Relaxed structures: Pb2Sn4Se5Te

One point defect at a time was put into Pb2Sn4Se5Te: Pb-on-Se antisite (site 2 of 5); Se vacancy (site 4 of 5); Pb interstitial. The perfect cell has 36 atoms. Its lattice was held, and the atoms relaxed.

Pb2Sn4Se5Te (P3m1), relaxed in r2SCAN:
{"group": "P3m1", "cell": {"a": 4.321, "c": 21.656}, "sites": [["Pb", "1c", "2/3", "1/3", 0.0022], ["Pb", "1c", "2/3", "1/3", 0.4928], ["Se", "1a", 0, 0, 0.419], ["Se", "1b", "1/3", "2/3", 0.0985], ["Se", "1b", "1/3", "2/3", 0.5896], ["Se", "1c", "2/3", "1/3", 0.2588], ["Se", "1c", "2/3", "1/3", 0.7493], ["Sn", "1a", 0, 0, 0.1679], ["Sn", "1a", 0, 0, 0.6589], ["Sn", "1b", "1/3", "2/3", 0.3284], ["Sn", "1b", "1/3", "2/3", 0.8184], ["Te", "1a", 0, 0, 0.9164]]}

Pb2Sn4Se5Te (P3m1), relaxed in PBEsol:
{"group": "P3m1", "cell": {"a": 4.271, "c": 20.994}, "sites": [["Pb", "1c", "2/3", "1/3", 0.5025], ["Pb", "1c", "2/3", "1/3", 0.9921], ["Se", "1a", 0, 0, 0.5857], ["Se", "1b", "1/3", "2/3", 0.4154], ["Se", "1b", "1/3", "2/3", 0.9053], ["Se", "1c", "2/3", "1/3", 0.2559], ["Se", "1c", "2/3", "1/3", 0.7456], ["Sn", "1a", 0, 0, 0.3375], ["Sn", "1a", 0, 0, 0.8274], ["Sn", "1b", "1/3", "2/3", 0.1784], ["Sn", "1b", "1/3", "2/3", 0.6674], ["Te", "1a", 0, 0, 0.0868]]}

A neutral Pb-on-Se antisite (site 2 of 5) in Pb2Sn4Se5Te (P3m1), 36-atom cell, relaxed in r2SCAN:
{"group": "P31m", "cell": {"a": 7.484, "c": 21.656}, "sites": [["Pb", "1a", 0, 0, 0.406], ["Pb", "3c", 0, 0.3234, 0.5074], ["Pb", "3c", 0, 0.3356, 0.0129], ["Se", "2b", "1/3", "2/3", 0.4074], ["Se", "3c", 0, 0.3329, 0.2439], ["Se", "3c", 0, 0.3352, 0.7401], ["Se", "3c", 0, 0.6695, 0.0862], ["Se", "3c", 0, 0.6701, 0.5829], ["Sn", "1a", 0, 0, 0.1803], ["Sn", "1a", 0, 0, 0.6674], ["Sn", "2b", "1/3", "2/3", 0.1746], ["Sn", "2b", "1/3", "2/3", 0.6698], ["Sn", "3c", 0, 0.6467, 0.3388], ["Sn", "3c", 0, 0.6669, 0.8271], ["Te", "1a", 0, 0, 0.9084], ["Te", "2b", "1/3", "2/3", 0.908]]}

A neutral Pb-on-Se antisite (site 2 of 5) in Pb2Sn4Se5Te (P3m1), 36-atom cell, relaxed in PBEsol:
{"group": "P31m", "cell": {"a": 7.397, "c": 20.994}, "sites": [["Pb", "1a", 0, 0, 0.4066], ["Pb", "3c", 0, 0.3292, 0.5018], ["Pb", "3c", 0, 0.3361, 0.0098], ["Se", "2b", "1/3", "2/3", 0.4118], ["Se", "3c", 0, 0.3319, 0.2487], ["Se", "3c", 0, 0.3348, 0.7438], ["Se", "3c", 0, 0.6683, 0.5856], ["Se", "3c", 0, 0.672, 0.0915], ["Sn", "1a", 0, 0, 0.1767], ["Sn", "1a", 0, 0, 0.6645], ["Sn", "2b", "1/3", "2/3", 0.1727], ["Sn", "2b", "1/3", "2/3", 0.6648], ["Sn", "3c", 0, 0.6496, 0.335], ["Sn", "3c", 0, 0.6663, 0.8233], ["Te", "1a", 0, 0, 0.9123], ["Te", "2b", "1/3", "2/3", 0.9114]]}

A neutral Se vacancy (site 4 of 5) in Pb2Sn4Se5Te (P3m1), 36-atom cell, relaxed in r2SCAN:
{"group": "P31m", "cell": {"a": 7.484, "c": 21.656}, "sites": [["Pb", "3c", 0, 0.6729, 0.0084], ["Pb", "3c", 0, 0.7183, 0.4977], ["Se", "1a", 0, 0, 0.0895], ["Se", "2b", "1/3", "2/3", 0.0973], ["Se", "2b", "1/3", "2/3", 0.5894], ["Se", "3c", 0, 0.3221, 0.414], ["Se", "3c", 0, 0.6313, 0.7423], ["Se", "3c", 0, 0.6507, 0.2541], ["Sn", "1a", 0, 0, 0.3388], ["Sn", "1a", 0, 0, 0.834], ["Sn", "2b", "1/3", "2/3", 0.329], ["Sn", "2b", "1/3", "2/3", 0.8177], ["Sn", "3c", 0, 0.3403, 0.1723], ["Sn", "3c", 0, 0.3482, 0.6585], ["Te", "3c", 0, 0.3278, 0.9148]]}

A neutral Se vacancy (site 4 of 5) in Pb2Sn4Se5Te (P3m1), 36-atom cell, relaxed in PBEsol:
{"group": "P31m", "cell": {"a": 7.397, "c": 20.994}, "sites": [["Pb", "3c", 0, 0.6643, 0.0091], ["Pb", "3c", 0, 0.6865, 0.5021], ["Se", "1a", 0, 0, 0.0935], ["Se", "2b", "1/3", "2/3", 0.0936], ["Se", "2b", "1/3", "2/3", 0.5828], ["Se", "3c", 0, 0.3435, 0.4165], ["Se", "3c", 0, 0.6543, 0.7388], ["Se", "3c", 0, 0.6718, 0.2548], ["Sn", "1a", 0, 0, 0.3379], ["Sn", "1a", 0, 0, 0.8192], ["Sn", "2b", "1/3", "2/3", 0.3354], ["Sn", "2b", "1/3", "2/3", 0.8218], ["Sn", "3c", 0, 0.3323, 0.6591], ["Sn", "3c", 0, 0.3338, 0.1749], ["Te", "3c", 0, 0.3279, 0.9106]]}
